Relaxed structures: Zr2GaSe4

In Zr2GaSe4, a fraction x of the Se atoms was replaced by S. Every composition used one cell of 14 atoms with 8 of these sites, and the atoms and the lattice relaxed.

Zr2GaSe4 (P2/m), relaxed in PBEsol (GPAW):
{"group": "P2/m", "cell": {"a": 6.384, "b": 3.681, "c": 7.463, "beta": 91.32}, "sites": [["Ga", "1a", 0, 0, 0], ["Se", "2m", 0.328, 0, 0.2811], ["Se", "2n", 0.1727, 0.5, 0.7218], ["Zr", "1c", 0, 0, 0.5], ["Zr", "1h", 0.5, 0.5, 0.5]]}

Zr2GaS4 (P2/m), relaxed in PBEsol (GPAW):
{"group": "P2/m", "cell": {"a": 6.173, "b": 3.558, "c": 7.197, "beta": 91.67}, "sites": [["Ga", "1a", 0, 0, 0], ["S", "2m", 0.3257, 0, 0.2888], ["S", "2n", 0.1731, 0.5, 0.7142], ["Zr", "1c", 0, 0, 0.5], ["Zr", "1h", 0.5, 0.5, 0.5]]}
